Relaxed structures: Hf2W3N5

In Hf2W3N5, every W atom was replaced by V, Mo or Ta. Each began in the structure of Hf2W3N5, and the atoms and the lattice relaxed within its symmetry.

Hf2Ta3N5 (R-3m), unstable to distortion according to a learned potential, relaxed in PBEsol (Quantum ESPRESSO):
{"group": "R-3m", "cell": {"a": 3.128, "c": 38.243}, "sites": [["Hf", "6c", 0, 0, 0.2989], ["N", "3a", 0, 0, 0], ["N", "6c", 0, 0, 0.1989], ["N", "6c", 0, 0, 0.4022], ["Ta", "3b", 0, 0, 0.5], ["Ta", "6c", 0, 0, 0.1012]]}

Hf2Ta3N5 (R-3m), held on the lattice of Hf2W3N5, relaxed in PBEsol (Quantum ESPRESSO):
{"group": "R-3m", "cell": {"a": 3.209, "c": 35.498}, "sites": [["Hf", "6c", 0, 0, 0.2985], ["N", "3a", 0, 0, 0], ["N", "6c", 0, 0, 0.1988], ["N", "6c", 0, 0, 0.4025], ["Ta", "3b", 0, 0, 0.5], ["Ta", "6c", 0, 0, 0.1017]]}
